Relaxed structures: GaBNAs

Hydrostatic pressure was applied to GaBNAs. The atoms and the lattice relaxed at each pressure.

GaBNAs (P-6m2), relaxed in rev-vdW-DF2 (Quantum ESPRESSO) (doubtful: two programs disagree under rev-vdW-DF2):
{"group": "P-6m2", "cell": {"a": 3.292, "c": 6.959}, "sites": [["As", "1e", "2/3", "1/3", 0], ["B", "1a", 0, 0, 0], ["Ga", "1b", 0, 0, 0.5], ["N", "1d", "1/3", "2/3", 0.5]]}

GaBNAs (P-6m2), relaxed in PBEsol+D3(BJ) (GPAW) (doubtful: it relaxed to a cell whose proportions differ from the given one's by over 8%):
{"group": "P-6m2", "cell": {"a": 3.299, "c": 6.364}, "sites": [["As", "1e", "2/3", "1/3", 0], ["B", "1a", 0, 0, 0], ["Ga", "1b", 0, 0, 0.5], ["N", "1d", "1/3", "2/3", 0.5]]}

GaBNAs (P-6m2), relaxed in r2SCAN+rVV10 (VASP):
{"group": "P-6m2", "cell": {"a": 3.279, "c": 6.885}, "sites": [["As", "1e", "2/3", "1/3", 0], ["B", "1a", 0, 0, 0], ["Ga", "1b", 0, 0, 0.5], ["N", "1d", "1/3", "2/3", 0.5]]}

GaBNAs (P-6m2), at 0.5 GPa, relaxed in r2SCAN+D3(BJ) (VASP) (doubtful: two programs disagree under rev-vdW-DF2):
{"group": "P-6m2", "cell": {"a": 3.273, "c": 6.805}, "sites": [["As", "1e", "2/3", "1/3", 0], ["B", "1a", 0, 0, 0], ["Ga", "1b", 0, 0, 0.5], ["N", "1d", "1/3", "2/3", 0.5]]}

GaBNAs (P-6m2), at 0.5 GPa, relaxed in rev-vdW-DF2 (Quantum ESPRESSO) (doubtful: two programs disagree under rev-vdW-DF2):
{"group": "P-6m2", "cell": {"a": 3.289, "c": 6.828}, "sites": [["As", "1e", "2/3", "1/3", 0], ["B", "1a", 0, 0, 0], ["Ga", "1b", 0, 0, 0.5], ["N", "1d", "1/3", "2/3", 0.5]]}

GaBNAs (P-6m2), at 0.5 GPa, relaxed in PBEsol+D3(BJ) (GPAW) (doubtful: it relaxed to a cell whose proportions differ from the given one's by over 8%):
{"group": "P-6m2", "cell": {"a": 3.296, "c": 6.286}, "sites": [["As", "1e", "2/3", "1/3", 0], ["B", "1a", 0, 0, 0], ["Ga", "1b", 0, 0, 0.5], ["N", "1d", "1/3", "2/3", 0.5]]}

GaBNAs (P-6m2), at 0.5 GPa, relaxed in r2SCAN+rVV10 (VASP):
{"group": "P-6m2", "cell": {"a": 3.277, "c": 6.794}, "sites": [["As", "1e", "2/3", "1/3", 0], ["B", "1a", 0, 0, 0], ["Ga", "1b", 0, 0, 0.5], ["N", "1d", "1/3", "2/3", 0.5]]}

GaBNAs (P-6m2), at 1 GPa, relaxed in r2SCAN+D3(BJ) (VASP) (doubtful: two programs disagree under rev-vdW-DF2):
{"group": "P-6m2", "cell": {"a": 3.27, "c": 6.714}, "sites": [["As", "1e", "2/3", "1/3", 0], ["B", "1a", 0, 0, 0], ["Ga", "1b", 0, 0, 0.5], ["N", "1d", "1/3", "2/3", 0.5]]}

GaBNAs (P-6m2), at 1 GPa, relaxed in rev-vdW-DF2 (Quantum ESPRESSO) (doubtful: two programs disagree under rev-vdW-DF2):
{"group": "P-6m2", "cell": {"a": 3.286, "c": 6.72}, "sites": [["As", "1e", "2/3", "1/3", 0], ["B", "1a", 0, 0, 0], ["Ga", "1b", 0, 0, 0.5], ["N", "1d", "1/3", "2/3", 0.5]]}

GaBNAs (P-6m2), at 1 GPa, relaxed in PBEsol+D3(BJ) (GPAW) (doubtful: it relaxed to a cell whose proportions differ from the given one's by over 8%):
{"group": "P-6m2", "cell": {"a": 3.294, "c": 6.218}, "sites": [["As", "1e", "2/3", "1/3", 0], ["B", "1a", 0, 0, 0], ["Ga", "1b", 0, 0, 0.5], ["N", "1d", "1/3", "2/3", 0.5]]}

GaBNAs (P-6m2), at 1 GPa, relaxed in r2SCAN+rVV10 (VASP):
{"group": "P-6m2", "cell": {"a": 3.274, "c": 6.709}, "sites": [["As", "1e", "2/3", "1/3", 0], ["B", "1a", 0, 0, 0], ["Ga", "1b", 0, 0, 0.5], ["N", "1d", "1/3", "2/3", 0.5]]}

GaBNAs (P-6m2), at 2 GPa, relaxed in r2SCAN+D3(BJ) (VASP) (doubtful: two programs disagree under rev-vdW-DF2):
{"group": "P-6m2", "cell": {"a": 3.265, "c": 6.548}, "sites": [["As", "1e", "2/3", "1/3", 0], ["B", "1a", 0, 0, 0], ["Ga", "1b", 0, 0, 0.5], ["N", "1d", "1/3", "2/3", 0.5]]}

GaBNAs (P-6m2), at 2 GPa, relaxed in rev-vdW-DF2 (Quantum ESPRESSO) (doubtful: two programs disagree under rev-vdW-DF2):
{"group": "P-6m2", "cell": {"a": 3.281, "c": 6.546}, "sites": [["As", "1e", "2/3", "1/3", 0], ["B", "1a", 0, 0, 0], ["Ga", "1b", 0, 0, 0.5], ["N", "1d", "1/3", "2/3", 0.5]]}

GaBNAs (P-6m2), at 2 GPa, relaxed in PBEsol+D3(BJ) (GPAW) (doubtful: it relaxed to a cell whose proportions differ from the given one's by over 8%):
{"group": "P-6m2", "cell": {"a": 3.29, "c": 6.101}, "sites": [["As", "1e", "2/3", "1/3", 0], ["B", "1a", 0, 0, 0], ["Ga", "1b", 0, 0, 0.5], ["N", "1d", "1/3", "2/3", 0.5]]}

GaBNAs (P-6m2), at 2 GPa, relaxed in r2SCAN+rVV10 (VASP):
{"group": "P-6m2", "cell": {"a": 3.269, "c": 6.562}, "sites": [["As", "1e", "2/3", "1/3", 0], ["B", "1a", 0, 0, 0], ["Ga", "1b", 0, 0, 0.5], ["N", "1d", "1/3", "2/3", 0.5]]}
